Relaxed structures: InAlAs2

In InAlAs2 at 8 GPa, every As atom was replaced by N, P or Sb. Each began in the structure of InAlAs2, and the atoms and the lattice relaxed at 8 GPa within its symmetry.

InAlAs2 (R3m), at 8 GPa, relaxed in PBEsol (Quantum ESPRESSO):
{"group": "R3m", "cell": {"a": 4.016, "c": 19.715}, "sites": [["Al", "3a", 0, 0, 0.3738], ["As", "3a", 0, 0, 0.0057], ["As", "3a", 0, 0, 0.494], ["In", "3a", 0, 0, 0.8765]]}

InAlAs2 (R3m), at 8 GPa, relaxed in LDA (GPAW):
{"group": "R3m", "cell": {"a": 3.989, "c": 19.551}, "sites": [["Al", "3a", 0, 0, 0.6262], ["As", "3a", 0, 0, 0.5057], ["As", "3a", 0, 0, 0.9945], ["In", "3a", 0, 0, 0.1236]]}

InAlN2 (R3m), at 8 GPa, relaxed in PBEsol (Quantum ESPRESSO):
{"group": "R3m", "cell": {"a": 3.248, "c": 16.205}, "sites": [["Al", "3a", 0, 0, 0.6245], ["In", "3a", 0, 0, 0.1232], ["N", "3a", 0, 0, 0.5111], ["N", "3a", 0, 0, 0.9911]]}

InAlP2 (R3m), at 8 GPa, relaxed in PBEsol (Quantum ESPRESSO):
{"group": "R3m", "cell": {"a": 3.893, "c": 19.111}, "sites": [["Al", "3a", 0, 0, 0.626], ["In", "3a", 0, 0, 0.1236], ["P", "3a", 0, 0, 0.5061], ["P", "3a", 0, 0, 0.9943]]}

InAlSb2 (R3m), at 8 GPa, relaxed in PBEsol (Quantum ESPRESSO):
{"group": "R3m", "cell": {"a": 4.295, "c": 21.067}, "sites": [["Al", "3a", 0, 0, 0.3737], ["In", "3a", 0, 0, 0.8765], ["Sb", "3a", 0, 0, 0.0048], ["Sb", "3a", 0, 0, 0.495]]}

InAlSb2 (R3m), at 8 GPa, relaxed in LDA (GPAW):
{"group": "R3m", "cell": {"a": 4.258, "c": 20.858}, "sites": [["Al", "3a", 0, 0, 0.6263], ["In", "3a", 0, 0, 0.1236], ["Sb", "3a", 0, 0, 0.5047], ["Sb", "3a", 0, 0, 0.9954]]}
